Relaxed structures: Sc3Co2Pd

In Sc3Co2Pd, a fraction x of the Pd atoms was replaced by Ni. Every composition used one cell of 12 atoms with 2 of these sites, and the atoms and the lattice relaxed.

Sc3Co2Pd (P4/mmm), spin-polarized, relaxed in PBEsol:
{"group": "P4/mmm", "cell": {"a": 3.102, "c": 9.655}, "sites": [["Co", "2h", 0.5, 0.5, 0.1626], ["Pd", "1d", 0.5, 0.5, 0.5], ["Sc", "1a", 0, 0, 0], ["Sc", "2g", 0, 0, 0.3178]]}

Sc3Co2Pd (P4/mmm), spin-polarized, relaxed in HSE12:
{"group": "P4/mmm", "cell": {"a": 3.239, "c": 9.746}, "sites": [["Co", "2h", 0.5, 0.5, 0.1674], ["Pd", "1d", 0.5, 0.5, 0.5], ["Sc", "1a", 0, 0, 0], ["Sc", "2g", 0, 0, 0.3238]]}

Sc6Co4NiPd (I4/mmm), spin-polarized, relaxed in PBEsol:
{"group": "I4/mmm", "cell": {"a": 4.372, "c": 19.023}, "sites": [["Co", "4e", 0, 0, 0.1678], ["Co", "4e", 0, 0, 0.3326], ["Ni", "2b", 0, 0, 0.5], ["Pd", "2a", 0, 0, 0], ["Sc", "4d", 0, 0.5, 0.25], ["Sc", "8g", 0, 0.5, 0.0885]]}

Sc6Co4NiPd (I4/mmm), spin-polarized, relaxed in r2SCAN+rVV10:
{"group": "I4/mmm", "cell": {"a": 4.475, "c": 18.929}, "sites": [["Co", "4e", 0, 0, 0.1665], ["Co", "4e", 0, 0, 0.3342], ["Ni", "2b", 0, 0, 0.5], ["Pd", "2a", 0, 0, 0], ["Sc", "4d", 0, 0.5, 0.25], ["Sc", "8g", 0, 0.5, 0.0872]]}

Sc6Co4NiPd (I4/mmm), spin-polarized, relaxed in HSE12:
{"group": "I4/mmm", "cell": {"a": 4.553, "c": 19.51}, "sites": [["Co", "4e", 0, 0, 0.1665], ["Co", "4e", 0, 0, 0.3343], ["Ni", "2b", 0, 0, 0.5], ["Pd", "2a", 0, 0, 0], ["Sc", "4d", 0, 0.5, 0.25], ["Sc", "8g", 0, 0.5, 0.0872]]}

Sc6Co4NiPd (I4/mmm), spin-polarized, relaxed in HSE06:
{"group": "I4/mmm", "cell": {"a": 4.536, "c": 19.364}, "sites": [["Co", "4e", 0, 0, 0.1663], ["Co", "4e", 0, 0, 0.3344], ["Ni", "2b", 0, 0, 0.5], ["Pd", "2a", 0, 0, 0], ["Sc", "4d", 0, 0.5, 0.25], ["Sc", "8g", 0, 0.5, 0.0872]]}

Sc3Co2Ni (P4/mmm), spin-polarized, relaxed in r2SCAN:
{"group": "P4/mmm", "cell": {"a": 3.154, "c": 9.386}, "sites": [["Co", "2h", 0.5, 0.5, 0.1698], ["Ni", "1d", 0.5, 0.5, 0.5], ["Sc", "1a", 0, 0, 0], ["Sc", "2g", 0, 0, 0.3312]]}

Sc3Co2Ni (P4/mmm), spin-polarized, relaxed in PBEsol:
{"group": "P4/mmm", "cell": {"a": 3.094, "c": 9.264}, "sites": [["Co", "2h", 0.5, 0.5, 0.1678], ["Ni", "1d", 0.5, 0.5, 0.5], ["Sc", "1a", 0, 0, 0], ["Sc", "2g", 0, 0, 0.3301]]}

Sc3Co2Ni (P4/mmm), spin-polarized, relaxed in r2SCAN+rVV10:
{"group": "P4/mmm", "cell": {"a": 3.142, "c": 9.35}, "sites": [["Co", "2h", 0.5, 0.5, 0.1697], ["Ni", "1d", 0.5, 0.5, 0.5], ["Sc", "1a", 0, 0, 0], ["Sc", "2g", 0, 0, 0.3312]]}

Sc3Co2Ni (P4/mmm), spin-polarized, relaxed in HSE06:
{"group": "P4/mmm", "cell": {"a": 3.191, "c": 9.623}, "sites": [["Co", "2h", 0.5, 0.5, 0.1687], ["Ni", "1d", 0.5, 0.5, 0.5], ["Sc", "1a", 0, 0, 0], ["Sc", "2g", 0, 0, 0.329]]}
